Relaxed structures: In2GaAlO6

In In2GaAlO6, one Al atom in 4 was replaced by Si or Ge. All runs used one cell of 40 atoms, in which the atoms and the lattice relaxed.

Si substituting for Al in In2GaAlO6 (R3), 1 in 4, relaxed in PBEsol (VASP):
{"group": "R3", "cell": {"a": 10.444, "c": 13.551}, "sites": [["Al", "9b", 0.1665, 0.8318, 0.4814], ["Ga", "3a", 0, 0, 0.6458], ["Ga", "9b", 0.1672, 0.8286, 0.9763], ["In", "3a", 0, 0, 0.3763], ["In", "3a", 0, 0, 0.8658], ["In", "9b", 0.1661, 0.3356, 0.1995], ["In", "9b", 0.1673, 0.8327, 0.7016], ["O", "9b", 0.0222, 0.1566, 0.087], ["O", "9b", 0.0319, 0.6719, 0.0775], ["O", "9b", 0.0343, 0.8566, 0.5749], ["O", "9b", 0.0349, 0.3585, 0.5782], ["O", "9b", 0.1379, 0.4663, 0.0786], ["O", "9b", 0.1424, 0.6753, 0.5762], ["O", "9b", 0.1464, 0.1307, 0.2428], ["O", "9b", 0.1635, 0.0262, 0.7455], ["Si", "3a", 0, 0, 0.1533]]}

Ge substituting for Al in In2GaAlO6 (R3), 1 in 4, relaxed in PBEsol (VASP):
{"group": "R3", "cell": {"a": 10.484, "c": 13.632}, "sites": [["Al", "9b", 0.1667, 0.8321, 0.4815], ["Ga", "3a", 0, 0, 0.6458], ["Ga", "9b", 0.1666, 0.8318, 0.9778], ["Ge", "3a", 0, 0, 0.1505], ["In", "3a", 0, 0, 0.374], ["In", "3a", 0, 0, 0.8648], ["In", "9b", 0.0027, 0.5023, 0.3668], ["In", "9b", 0.1675, 0.3381, 0.1994], ["O", "9b", 0.025, 0.1678, 0.0826], ["O", "9b", 0.0303, 0.6717, 0.0796], ["O", "9b", 0.0338, 0.357, 0.5775], ["O", "9b", 0.0347, 0.8573, 0.5757], ["O", "9b", 0.1394, 0.4689, 0.0794], ["O", "9b", 0.1445, 0.6769, 0.5771], ["O", "9b", 0.1519, 0.1364, 0.2455], ["O", "9b", 0.1635, 0.0271, 0.7456]]}
